Relaxed structures: Hf2SnSiO8

In Hf2SnSiO8, one Sn atom in 4 was replaced by Ge, Zr or Bi. All runs used one cell of 48 atoms, in which the atoms and the lattice relaxed.

Ge substituting for Sn in Hf2SnSiO8 (I-4m2), 1 in 4, relaxed in LDA (VASP):
{"group": "I-42m", "cell": {"a": 9.345, "c": 12.53}, "sites": [["Ge", "2a", 0, 0, 0], ["Hf", "4c", 0, 0.5, 0], ["Hf", "4e", 0, 0, 0.2439], ["Hf", "8i", 0.2487, 0.2487, 0.8831], ["O", "8i", 0.0943, 0.0943, 0.9043], ["O", "8i", 0.0972, 0.0972, 0.3872], ["O", "8i", 0.1572, 0.1572, 0.2098], ["O", "8i", 0.1587, 0.1587, 0.7207], ["O", "16j", 0.0926, 0.3971, 0.8612], ["O", "16j", 0.1528, 0.3346, 0.5384], ["Si", "8i", 0.2473, 0.2473, 0.6281], ["Sn", "2b", 0, 0, 0.5], ["Sn", "4d", 0, 0.5, 0.25]]}

Zr substituting for Sn in Hf2SnSiO8 (I-4m2), 1 in 4, relaxed in LDA (VASP):
{"group": "I-42m", "cell": {"a": 9.382, "c": 12.659}, "sites": [["Hf", "4c", 0, 0.5, 0], ["Hf", "4e", 0, 0, 0.2494], ["Hf", "8i", 0.2498, 0.2498, 0.3714], ["O", "8i", 0.097, 0.097, 0.3888], ["O", "8i", 0.0987, 0.0987, 0.8896], ["O", "8i", 0.1585, 0.1585, 0.2122], ["O", "8i", 0.1596, 0.1596, 0.7127], ["O", "16j", 0.0969, 0.4023, 0.3604], ["O", "16j", 0.1581, 0.3412, 0.0367], ["Si", "8i", 0.2499, 0.2499, 0.1238], ["Sn", "2b", 0, 0, 0.5], ["Sn", "4d", 0, 0.5, 0.25], ["Zr", "2a", 0, 0, 0]]}

Bi substituting for Sn in Hf2SnSiO8 (I-4m2), 1 in 4, spin-polarized, relaxed in LDA (VASP):
{"group": "I-42m", "cell": {"a": 9.382, "c": 12.8}, "sites": [["Bi", "2a", 0, 0, 0], ["Hf", "4c", 0, 0.5, 0], ["Hf", "4e", 0, 0, 0.2541], ["Hf", "8i", 0.2488, 0.2488, 0.3603], ["O", "8i", 0.0975, 0.0975, 0.3902], ["O", "8i", 0.0997, 0.0997, 0.878], ["O", "8i", 0.1594, 0.1594, 0.2141], ["O", "8i", 0.1605, 0.1605, 0.7083], ["O", "16j", 0.0935, 0.399, 0.3599], ["O", "16j", 0.1524, 0.3387, 0.0381], ["Si", "8i", 0.2476, 0.2476, 0.121], ["Sn", "2b", 0, 0, 0.5], ["Sn", "4d", 0, 0.5, 0.25]]}
